Monoclinic Cu2MgSiSeSTe2 from first principles

This crystal was modelled from Cu2ZnSiSe2Te2 (Fmm2) by replacing Zn by Mg, then replacing 50% of the Se by S in an ordered pattern.

HSE06: hybrid DFT (our DFT code), gave the structure
r2SCAN: meta-GGA DFT (our DFT code), relaxed for itself
HSE12+SOC: hybrid DFT (our DFT code), relaxed for itself

Computing times, on virtual CPUs of a shared AMD EPYC server
Method | k-points | One run
HSE06 (our DFT code) | 5×5×5 | 90 s on 4 CPUs
r2SCAN (our DFT code) | 5×5×5 | 2.1 min on 1 CPU
TASK (GPAW) | 5×5×5 | not given
MS2 (GPAW) | 5×5×5 | not given
HSE12+SOC (our DFT code) | 3×3×3 | 6.7 min on 4 CPUs
One run is the wall time to compute the 8-atom cell from scratch, at fixed geometry with those k-points, plus any analysis of its bands, orbitals and charges, which differs between methods. Semilocal runs correct the energies, forces and stresses of HSE12+SOC (our DFT code) for a coarse k-mesh, and a single run's time leaves them out.

The formation energy's elemental references include the S8 molecule. HSE12 is a refit of the screened hybrid HSE06, with more exact exchange.

The crystal is monoclinic (Cm). Its primitive cell in fractional coordinates:
a, b, c = 6.975, 6.969, 5.862 Å; α, β, γ = 65.19°, 64.51°, 49.72°
Si 0.2768 0.2629 0.7232
Cu 0.5058 0.4823 0.0207
Cu 0.9793 0.0089 0.4942
Mg 0.7787 0.7923 0.2213
S 0.6061 0.1657 0.3939
Se 0.1746 0.6109 0.8254
Te 0.3707 0.8959 0.1031
Te 0.8969 0.3698 0.6293

Band gap (eV): HSE06 gives 1.54, r2SCAN gives 1.01, HSE12+SOC gives 1.81
Formation energy (eV/atom): HSE06 gives −0.557, r2SCAN gives −0.509
Volume per atom (Å³): HSE06 gives 24.01, r2SCAN gives 23.71, HSE12+SOC gives 23.99
Bulk modulus (GPa): HSE12+SOC gives 56
Harmonic-mean electron mass (m_e): r2SCAN gives 0.216, HSE12+SOC gives 0.230
Harmonic-mean hole mass (m_e): HSE12+SOC gives 0.37

Local-orbital PBEsol in the program GPAW disagrees on the band gap, giving 0.48 eV.

At 0 K, HSE06 finds no imaginary vibration at the zone centre.